Relaxed structures: Hg2ZnSeTe2

One point defect at a time was put into Hg2ZnSeTe2: Se-on-Hg antisite (next to 4 Te); Te interstitial. The perfect cell has 30 atoms. Its lattice was held, and the atoms relaxed.

A neutral Se-on-Hg antisite (next to 4 Te) in Hg2ZnSeTe2 (Imm2), 30-atom cell, relaxed in PBEsol (VASP):
30
Lattice="-4.4232 -8.7777 0 8.8463 -4.3889 0 -2.2116 6.5833 9.3611" pbc="T T T"
Hg 4.446 -9.031 0.226
Hg 0.012 -8.828 0.18
Hg -0.043 -4.625 0.251
Hg 4.326 -4.382 0.28
Hg 0.102 -0.003 0.254
Se 2.226 -8.831 1.695
Se 6.642 -4.428 1.652
Se -2.156 -8.784 1.761
Se -2.223 -4.419 1.765
Se 2.141 -4.43 1.78
Zn 2.245 -6.662 2.942
Zn 6.533 -2.3 2.932
Zn -2.223 -6.612 2.985
Zn -2.215 -2.177 2.956
Zn 2.283 -2.246 3.003
Te 0.014 -6.613 4.368
Te 4.427 -6.507 4.402
Te 0.015 -2.193 4.37
Te 4.436 -1.913 4.388
Te -0.047 2.198 4.357
Hg -4.447 -4.355 6.049
Hg 4.434 -4.128 5.981
Hg -0.036 -4.404 6.092
Hg 0.049 0.014 6.076
Se 4.424 0.648 6.816
Te 2.242 -4.493 7.745
Te -2.259 -4.451 7.816
Te -2.208 -0.076 7.755
Te 2.145 -0.063 8.001
Te -2.137 4.314 7.986

A neutral Te interstitial in Hg2ZnSeTe2 (Imm2), 30-atom cell, relaxed in PBEsol (VASP):
31
Lattice="-4.4232 -8.7777 0 8.8463 -4.3889 0 -2.2116 6.5833 9.3611" pbc="T T T"
Hg 0.198 -8.707 0.212
Hg -0.375 -4.422 0.232
Hg 4.924 -3.943 0.237
Hg -4.138 -8.683 0.338
Hg 4.417 -8.66 0.385
Se 1.868 -5.6 1.126
Se 2.256 -9.127 1.847
Se -1.956 -8.374 1.805
Se 6.97 -4.398 1.891
Se -2.26 -4.251 1.991
Te 3.209 -3.842 2.446
Zn 2.113 -7.031 3.072
Zn -2.079 -6.378 3.223
Zn 6.771 -2.361 3.234
Zn -2.143 -2.084 3.181
Zn 2.316 -1.53 3.202
Te 4.373 -6.572 4.446
Te 0.125 -1.957 4.56
Te 0.137 2.222 4.619
Te 0.107 -6.585 4.667
Te 4.597 -1.915 4.694
Hg 4.337 -4.318 6.058
Hg 0.367 -4.23 6.098
Hg -4.307 -4.298 6.227
Hg 0.094 0.124 6.458
Hg 4.526 0.198 6.644
Te -1.959 -4.195 7.721
Te -2.31 0.012 7.809
Te 2.356 -4.272 8.019
Te -1.965 4.417 8.106
Te 2.26 0.207 8.193
